Relaxed structures: Ca3RhGa3Ge2

Films of Ca3RhGa3Ge2 with (10-10) faces were cut to different thicknesses. Each has the bulk's composition, and bare surfaces. Indices refer to the conventional cell of the ordered crystal (P-62m). The in-plane lattice was held at the bulk's, and all atoms relaxed.

Ca3RhGa3Ge2 (P-62m), relaxed in r2SCAN+rVV10:
{"group": "P-62m", "cell": {"a": 6.87, "c": 4.35}, "sites": [["Ca", "3f", 0, 0.5804, 0], ["Ga", "3g", 0, 0.2298, 0.5], ["Ge", "2d", "1/3", "2/3", 0.5], ["Rh", "1a", 0, 0, 0]]}

The (10-10) surface of Ca3RhGa3Ge2 (P-62m), 5.9 Å film, relaxed in r2SCAN:
9
Lattice="6.9003 0 0 0 4.3649 0 0 0 17.9853" pbc="T T F"
Ca 4.829 0 6.484
Ge 0.026 2.182 6.828
Ga 2.568 2.182 7.686
Ca 0.598 0 8.993
Rh 3.526 0 8.993
Ga 5.181 2.182 8.993
Ga 2.568 2.182 10.299
Ge 0.026 2.182 11.157
Ca 4.829 0 11.502

The (10-10) surface of Ca3RhGa3Ge2 (P-62m), 5.9 Å film, relaxed in PBEsol:
9
Lattice="6.8526 0 0 0 4.3242 0 0 0 17.9853" pbc="T T F"
Ca 4.782 0 6.501
Ge 0.033 2.162 6.831
Ga 2.56 2.162 7.684
Ca 0.586 0 8.993
Rh 3.508 0 8.993
Ga 5.141 2.162 8.993
Ga 2.56 2.162 10.301
Ge 0.033 2.162 11.154
Ca 4.782 0 11.485

The (10-10) surface of Ca3RhGa3Ge2 (P-62m), 11.9 Å film, relaxed in r2SCAN:
18
Lattice="6.9003 0 0 0 4.3649 0 0 0 23.9197" pbc="T T F"
Ca 4.877 0 6.471
Ge 6.878 2.182 6.928
Ga 2.564 2.182 7.78
Ca 0.586 0 8.916
Rh 3.464 0 8.946
Ga 5.112 2.182 8.884
Ga 2.692 2.182 10.416
Ge 6.891 2.182 10.972
Ca 4.887 0 11.449
Ca 1.437 0 12.471
Ge 3.441 2.182 12.948
Ga 6.143 2.182 13.503
Rh 0.014 0 14.974
Ca 4.036 0 15.004
Ga 1.662 2.182 15.036
Ga 6.014 2.182 16.139
Ge 3.428 2.182 16.992
Ca 1.427 0 17.448

The (10-10) surface of Ca3RhGa3Ge2 (P-62m), 11.9 Å film, relaxed in PBEsol:
18
Lattice="6.8526 0 0 0 4.3242 0 0 0 23.9197" pbc="T T F"
Ca 4.805 0 6.511
Ge 6.826 2.162 6.933
Ga 2.525 2.162 7.794
Ca 0.567 0 8.931
Ga 5.073 2.162 8.913
Rh 3.452 0 8.974
Ga 2.694 2.162 10.425
Ge 0.015 2.162 10.973
Ca 4.88 0 11.467
Ca 1.454 0 12.453
Ge 3.441 2.162 12.946
Ga 6.12 2.162 13.495
Rh 0.026 0 14.946
Ca 3.993 0 14.989
Ga 1.647 2.162 15.006
Ga 5.951 2.162 16.126
Ge 3.4 2.162 16.986
Ca 1.379 0 17.409

The (10-10) surface of Ca3RhGa3Ge2 (P-62m), 17.8 Å film, relaxed in r2SCAN:
27
Lattice="6.9003 0 0 0 4.3649 0 0 0 29.8542" pbc="T T F"
Ca 4.869 0 6.474
Ge 6.869 2.182 6.924
Ga 2.554 2.182 7.777
Ca 0.575 0 8.906
Ga 5.099 2.182 8.886
Rh 3.459 0 8.962
Ga 2.676 2.182 10.409
Ge 0.003 2.182 10.986
Ca 4.906 0 11.443
Ca 1.444 0 12.444
Ge 3.466 2.182 12.945
Ga 6.108 2.182 13.568
Rh 0.023 0 14.927
Ca 4.012 0 14.927
Ga 1.61 2.182 14.927
Ga 6.108 2.182 16.286
Ge 3.466 2.182 16.91
Ca 1.444 0 17.411
Ca 4.906 0 18.412
Ge 0.003 2.182 18.868
Ga 2.676 2.182 19.445
Ca 0.575 0 20.948
Rh 3.459 0 20.892
Ga 5.099 2.182 20.968
Ga 2.554 2.182 22.078
Ge 6.869 2.182 22.93
Ca 4.869 0 23.38

The (10-10) surface of Ca3RhGa3Ge2 (P-62m), 17.8 Å film, relaxed in PBEsol:
27
Lattice="6.8526 0 0 0 4.3242 0 0 0 29.8542" pbc="T T F"
Ca 4.796 0 6.527
Ge 6.814 2.162 6.947
Ga 2.517 2.162 7.803
Ca 0.554 0 8.938
Ga 5.059 2.162 8.932
Rh 3.441 0 9.004
Ga 2.666 2.162 10.431
Ge 0.014 2.162 10.997
Ca 4.889 0 11.474
Ca 1.449 0 12.445
Ge 3.452 2.162 12.959
Ga 6.081 2.162 13.562
Rh 0.024 0 14.927
Ca 3.993 0 14.927
Ga 1.605 2.162 14.927
Ga 6.081 2.162 16.292
Ge 3.452 2.162 16.895
Ca 1.449 0 17.41
Ca 4.889 0 18.38
Ge 0.014 2.162 18.858
Ga 2.666 2.162 19.423
Ca 0.554 0 20.917
Rh 3.441 0 20.85
Ga 5.059 2.162 20.923
Ga 2.517 2.162 22.051
Ge 6.814 2.162 22.907
Ca 4.796 0 23.327

The (10-10) surface of Ca3RhGa3Ge2 (P-62m), 17.8 Å film, relaxed in r2SCAN+rVV10:
27
Lattice="6.8697 0 0 0 4.3497 0 0 0 29.8542" pbc="T T F"
Ca 4.831 0 6.492
Ge 6.843 2.175 6.944
Ga 2.542 2.175 7.795
Ca 0.568 0 8.928
Ga 5.077 2.175 8.912
Rh 3.449 0 8.991
Ga 2.663 2.175 10.424
Ge 0.006 2.175 10.997
Ca 4.889 0 11.462
Ca 1.441 0 12.449
Ge 3.451 2.175 12.952
Ga 6.085 2.175 13.568
Rh 0.021 0 14.927
Ca 3.994 0 14.927
Ga 1.603 2.175 14.927
Ga 6.085 2.175 16.287
Ge 3.451 2.175 16.902
Ca 1.441 0 17.405
Ca 4.889 0 18.392
Ge 0.006 2.175 18.857
Ga 2.663 2.175 19.43
Ca 0.568 0 20.926
Rh 3.449 0 20.863
Ga 5.077 2.175 20.942
Ga 2.542 2.175 22.06
Ge 6.843 2.175 22.91
Ca 4.831 0 23.362
